Crystal record: Fe2CoPt3Ni2 (Cmmm)

The starting structure is that of FePt2Ni (P4/mmm), with 1/4 of the Pt replaced by Co in one ordered arrangement.

VASP relaxed the cell in PBEsol, with PBE PAW potentials (Fe, Co, Ni, Pt), a 500 eV cutoff, Gaussian smearing of 0.1 eV. That geometry also served for r2SCAN (VASP). A copy was also relaxed with the machine-learned potential SevenNet-0.

Computing times, on virtual CPUs of a shared Intel Xeon server
Method | k-points | One run
PBEsol (VASP) | 7×7×9 | 2.6 min on 4 CPUs
r2SCAN (VASP) | 7×7×9 | 3.6 min on 8 CPUs
SevenNet-0 | n/a | under 1 s on 1 CPU
One run is the wall time to compute the 8-atom cell from scratch, at fixed geometry with those k-points, plus any analysis of its bands, orbitals and charges, which differs between methods.

The density of states is a broadened average over interpolated bands, and can be 20% or more from the value at the Fermi level itself. Bulk Fe2CoPt3Ni2 was computed with parallel spins. At its relaxed geometry under PBEsol, one antiparallel start ends about 35 meV per magnetic atom higher, and no other order was tried.

The crystal is orthorhombic (Cmmm). Its primitive cell in fractional coordinates:
a, b, c = 5.228, 5.228, 3.684 Å; α, β, γ = 90°, 90°, 92.35°
Fe 0.756 0.756 0
Fe 0.244 0.244 0
Co 0 0 0.5
Ni 0 0.5 0.5
Ni 0.5 0 0.5
Pt 0.5 0.5 0.5
Pt 0.76 0.24 0
Pt 0.24 0.76 0

At 0 K, SevenNet-0 finds a vibration that is very soft or unstable.

Formation energy (eV/atom): PBEsol gives −0.156, SevenNet-0 gives −0.110
Spin moment per atom (μB): PBEsol gives 1.27, r2SCAN gives 1.39
Volume per atom (Å³): PBEsol gives 12.58, SevenNet-0 gives 12.86
Bulk modulus (GPa): SevenNet-0 gives 161
Density of states at E_F (states/eV per atom): PBEsol gives 0.70, r2SCAN gives 0.40

It has no band gap in PBEsol, and the states at the Fermi level are mainly Fe d, Ni d and Pt d.